Relaxed structures: Ga2AlAs3

The Al and Ga atoms of Ga2AlAs3 were arranged in different patterns on the sites that they share. All patterns used one cell of 12 atoms with 6 of these sites, and the atoms and the lattice relaxed.

Ga2AlAs3 (P-4m2), P-4m2 order with 44% unlike pairs, relaxed in PBEsol (GPAW):
{"group": "P-4m2", "cell": {"a": 4.026, "c": 17.038}, "sites": [["Al", "2f", 0.5, 0.5, 0.1666], ["As", "2g", 0, 0.5, 0.0837], ["As", "2g", 0, 0.5, 0.4166], ["As", "2g", 0, 0.5, 0.7505], ["Ga", "1a", 0, 0, 0], ["Ga", "1c", 0.5, 0.5, 0.5], ["Ga", "2e", 0, 0, 0.3333]]}

Ga2AlAs3 (P-4m2), P-4m2 order with 22% unlike pairs, relaxed in PBEsol (GPAW):
{"group": "P-4m2", "cell": {"a": 4.025, "c": 17.042}, "sites": [["Al", "2g", 0, 0.5, 0.5833], ["As", "1a", 0, 0, 0], ["As", "1c", 0.5, 0.5, 0.5], ["As", "2e", 0, 0, 0.3339], ["As", "2f", 0.5, 0.5, 0.1667], ["Ga", "2g", 0, 0.5, 0.2501], ["Ga", "2g", 0, 0.5, 0.9166]]}
